Relaxed structures: ScGeNO2

In ScGeNO2, every Sc atom was replaced by Al, Y or Lu. Each began in the structure of ScGeNO2, and the atoms and the lattice relaxed within its symmetry.

ScGeNO2 (Imma), unstable to distortion according to a learned potential, relaxed in r2SCAN (VASP):
{"group": "Imma", "cell": {"a": 5.203, "b": 7.365, "c": 5.246}, "sites": [["Ge", "4b", 0, 0, 0.5], ["N", "4e", 0, 0.25, 0.3821], ["O", "8g", 0.25, 0.068, 0.75], ["Sc", "4e", 0, 0.25, 0.9837]]}

ScGeNO2 (Imma), unstable to distortion according to a learned potential, relaxed in r2SCAN+rVV10 (VASP):
{"group": "Imma", "cell": {"a": 5.201, "b": 7.373, "c": 5.248}, "sites": [["Ge", "4b", 0, 0, 0.5], ["N", "4e", 0, 0.25, 0.381], ["O", "8g", 0.25, 0.0688, 0.75], ["Sc", "4e", 0, 0.25, 0.9832]]}

ScGeNO2 (Imma), unstable to distortion according to a learned potential, relaxed in TM (VASP):
{"group": "Imma", "cell": {"a": 5.211, "b": 7.361, "c": 5.286}, "sites": [["Ge", "4b", 0, 0, 0.5], ["N", "4e", 0, 0.25, 0.3829], ["O", "8g", 0.25, 0.0681, 0.75], ["Sc", "4e", 0, 0.25, 0.984]]}

AlGeNO2 (Imma), unstable to distortion according to a learned potential, relaxed in PBEsol (VASP):
{"group": "Imma", "cell": {"a": 5.259, "b": 7.301, "c": 4.878}, "sites": [["Al", "4e", 0, 0.25, 0.9551], ["Ge", "4b", 0, 0, 0.5], ["N", "4e", 0, 0.25, 0.3368], ["O", "8g", 0.25, 0.089, 0.75]]}

AlGeNO2 (Imma), unstable to distortion according to a learned potential, relaxed in r2SCAN+rVV10 (VASP):
{"group": "Imma", "cell": {"a": 5.271, "b": 7.284, "c": 4.849}, "sites": [["Al", "4e", 0, 0.25, 0.9518], ["Ge", "4b", 0, 0, 0.5], ["N", "4e", 0, 0.25, 0.3326], ["O", "8g", 0.25, 0.0896, 0.75]]}

AlGeNO2 (Imma), unstable to distortion according to a learned potential, relaxed in TM (VASP):
{"group": "Imma", "cell": {"a": 5.278, "b": 7.305, "c": 4.869}, "sites": [["Al", "4e", 0, 0.25, 0.9539], ["Ge", "4b", 0, 0, 0.5], ["N", "4e", 0, 0.25, 0.3354], ["O", "8g", 0.25, 0.0891, 0.75]]}

YGeNO2 (Imma), unstable to distortion according to a learned potential, relaxed in r2SCAN (VASP):
{"group": "Imma", "cell": {"a": 5.313, "b": 7.412, "c": 5.466}, "sites": [["Ge", "4b", 0, 0, 0.5], ["N", "4e", 0, 0.25, 0.4095], ["O", "8g", 0.25, 0.0514, 0.75], ["Y", "4e", 0, 0.25, 0.9947]]}

YGeNO2 (Imma), unstable to distortion according to a learned potential, relaxed in PBEsol (VASP):
{"group": "Imma", "cell": {"a": 5.302, "b": 7.396, "c": 5.469}, "sites": [["Ge", "4b", 0, 0, 0.5], ["N", "4e", 0, 0.25, 0.4068], ["O", "8g", 0.25, 0.0539, 0.75], ["Y", "4e", 0, 0.25, 0.9929]]}

YGeNO2 (Imma), unstable to distortion according to a learned potential, relaxed in r2SCAN+rVV10 (VASP):
{"group": "Imma", "cell": {"a": 5.305, "b": 7.423, "c": 5.466}, "sites": [["Ge", "4b", 0, 0, 0.5], ["N", "4e", 0, 0.25, 0.4084], ["O", "8g", 0.25, 0.0522, 0.75], ["Y", "4e", 0, 0.25, 0.9942]]}

YGeNO2 (Imma), unstable to distortion according to a learned potential, relaxed in TM (VASP):
{"group": "Imma", "cell": {"a": 5.329, "b": 7.398, "c": 5.502}, "sites": [["Ge", "4b", 0, 0, 0.5], ["N", "4e", 0, 0.25, 0.4094], ["O", "8g", 0.25, 0.0516, 0.75], ["Y", "4e", 0, 0.25, 0.9957]]}

LuGeNO2 (Imma), unstable to distortion according to a learned potential, relaxed in r2SCAN (VASP):
{"group": "Imma", "cell": {"a": 5.269, "b": 7.397, "c": 5.418}, "sites": [["Ge", "4b", 0, 0, 0.5], ["Lu", "4e", 0, 0.25, 0.9895], ["N", "4e", 0, 0.25, 0.4013], ["O", "8g", 0.25, 0.0574, 0.75]]}

LuGeNO2 (Imma), unstable to distortion according to a learned potential, relaxed in PBEsol (VASP):
{"group": "Imma", "cell": {"a": 5.265, "b": 7.391, "c": 5.421}, "sites": [["Ge", "4b", 0, 0, 0.5], ["Lu", "4e", 0, 0.25, 0.9879], ["N", "4e", 0, 0.25, 0.3989], ["O", "8g", 0.25, 0.0595, 0.75]]}

LuGeNO2 (Imma), unstable to distortion according to a learned potential, relaxed in r2SCAN+rVV10 (VASP):
{"group": "Imma", "cell": {"a": 5.259, "b": 7.404, "c": 5.417}, "sites": [["Ge", "4b", 0, 0, 0.5], ["Lu", "4e", 0, 0.25, 0.9891], ["N", "4e", 0, 0.25, 0.4003], ["O", "8g", 0.25, 0.058, 0.75]]}

LuGeNO2 (Imma), unstable to distortion according to a learned potential, relaxed in TM (VASP):
{"group": "Imma", "cell": {"a": 5.287, "b": 7.394, "c": 5.447}, "sites": [["Ge", "4b", 0, 0, 0.5], ["Lu", "4e", 0, 0.25, 0.9853], ["N", "4e", 0, 0.25, 0.4001], ["O", "8g", 0.25, 0.0577, 0.75]]}

AlGeNO2 (Imma), held on the lattice of ScGeNO2, relaxed in r2SCAN (VASP):
{"group": "Imma", "cell": {"a": 5.203, "b": 7.365, "c": 5.246}, "sites": [["Al", "4e", 0, 0.25, 0.9562], ["Ge", "4b", 0, 0, 0.5], ["N", "4e", 0, 0.25, 0.337], ["O", "8g", 0.25, 0.0888, 0.75]]}

AlGeNO2 (Imma), held on the lattice of ScGeNO2, relaxed in PBEsol (VASP):
{"group": "Imma", "cell": {"a": 5.195, "b": 7.36, "c": 5.246}, "sites": [["Al", "4e", 0, 0.25, 0.9582], ["Ge", "4b", 0, 0, 0.5], ["N", "4e", 0, 0.25, 0.3384], ["O", "8g", 0.25, 0.0887, 0.75]]}

AlGeNO2 (Imma), held on the lattice of ScGeNO2, relaxed in r2SCAN+rVV10 (VASP):
{"group": "Imma", "cell": {"a": 5.201, "b": 7.373, "c": 5.248}, "sites": [["Al", "4e", 0, 0.25, 0.9559], ["Ge", "4b", 0, 0, 0.5], ["N", "4e", 0, 0.25, 0.3364], ["O", "8g", 0.25, 0.0891, 0.75]]}

AlGeNO2 (Imma), held on the lattice of ScGeNO2, relaxed in TM (VASP):
{"group": "Imma", "cell": {"a": 5.211, "b": 7.361, "c": 5.286}, "sites": [["Al", "4e", 0, 0.25, 0.9573], ["Ge", "4b", 0, 0, 0.5], ["N", "4e", 0, 0.25, 0.338], ["O", "8g", 0.25, 0.0886, 0.75]]}
